Relaxed structures: Li4Cl3Br

One point defect at a time was put into strained Li4Cl3Br: Li vacancy (next to 1 Br and 5 Cl); Br interstitial. The perfect cell has 32 atoms. Its lattice was held, and the atoms relaxed.

Li4Cl3Br (C2/m), under +3% of biaxial strain in the (001) plane ({311} on the underlying cubic axes), relaxed in PBEsol (GPAW):
{"group": "C2/m", "cell": {"a": 12.435, "b": 3.753, "c": 6.249, "beta": 100.71}, "sites": [["Br", "2d", 0, 0.5, 0.5], ["Cl", "2a", 0, 0, 0], ["Cl", "4i", 0.2493, 0.5, 0.2478], ["Li", "4i", 0.1252, 0.5, 0.8871], ["Li", "4i", 0.131, 0, 0.3678]]}

A neutral Li vacancy (next to 1 Br and 5 Cl) in Li4Cl3Br (C2/m), under +3% of biaxial strain in the (001) plane ({311} on the underlying cubic axes), 32-atom cell, spin-polarized, relaxed in PBEsol (GPAW):
31
Lattice="-1.8766 -5.0696 6.1297 5.6299 -6.2173 -0.0135 7.5065 1.1477 6.1432" pbc="T T T"
Li 3.659 -4.493 0.682
Cl 1.976 -2.752 1.544
Li 0.001 -1.381 2.18
Li 3.767 -1.271 2.229
Br 3.76 -5.646 3.061
Br 7.494 -5.628 3.083
Li 1.882 -3.767 3.845
Li 5.703 -3.757 3.997
Cl 7.507 -2.169 4.548
Cl 5.621 -8.472 4.578
Cl 3.779 -2.248 4.616
Li 3.737 -6.775 5.466
Li 7.513 -6.652 5.511
Li 5.668 -0.599 5.483
Cl 5.524 -5.16 6.122
Cl -1.851 -5.075 6.117
Cl 1.864 -5.052 6.101
Cl 9.495 -5.147 6.103
Li 5.633 -9.592 6.791
Li 3.838 -3.346 6.816
Cl 3.748 -7.931 7.65
Cl 7.487 -7.91 7.633
Cl 5.548 -1.643 7.707
Li 9.364 -6.355 8.335
Li 5.623 -6.358 8.377
Br 3.736 -4.487 9.187
Br 7.543 -4.487 9.151
Li 5.646 -2.653 9.99
Li 7.433 -8.836 10.126
Cl 9.369 -7.315 10.749
Li 7.444 -5.666 11.562

A neutral Br interstitial in Li4Cl3Br (C2/m), under +3% of biaxial strain in the (001) plane ({311} on the underlying cubic axes), 32-atom cell, spin-polarized, relaxed in PBEsol (GPAW):
33
Lattice="-1.8766 -5.0696 6.1297 5.6299 -6.2173 -0.0135 7.5065 1.1477 6.1432" pbc="T T T"
Li 3.86 -4.45 0.779
Cl 2.154 -2.87 1.614
Li 5.797 -7.186 2.346
Li 3.778 -1.265 2.256
Br 3.765 -5.697 3.079
Br 7.607 -5.654 3.094
Li 1.842 -3.864 3.842
Li 5.704 -3.853 3.834
Cl 7.725 -2.46 4.364
Cl 5.646 -8.393 4.514
Cl 3.717 -2.375 4.657
Li 3.687 -6.825 5.423
Li 7.419 -6.774 5.411
Li 5.114 -0.621 5.429
Cl 1.832 -5.115 6.102
Cl 5.627 -5.047 6.105
Cl 3.937 -10.934 6.184
Cl 9.355 -5.107 6.202
Li 3.648 -3.756 6.658
Li 7.595 -3.518 6.65
Li 5.668 -9.474 6.843
Cl 6.772 -1.278 6.914
Cl 7.268 -7.843 7.538
Cl 3.772 -7.851 7.661
Br 4.647 -1.994 8.124
Li 5.606 -6.297 8.385
Li 9.192 -5.99 8.526
Br 7.4 -4.382 9.193
Br 3.695 -4.741 9.342
Li 7.643 -8.955 9.919
Li 5.746 -2.65 10.255
Cl 9.279 -7.221 10.917
Li 7.412 -5.668 11.636
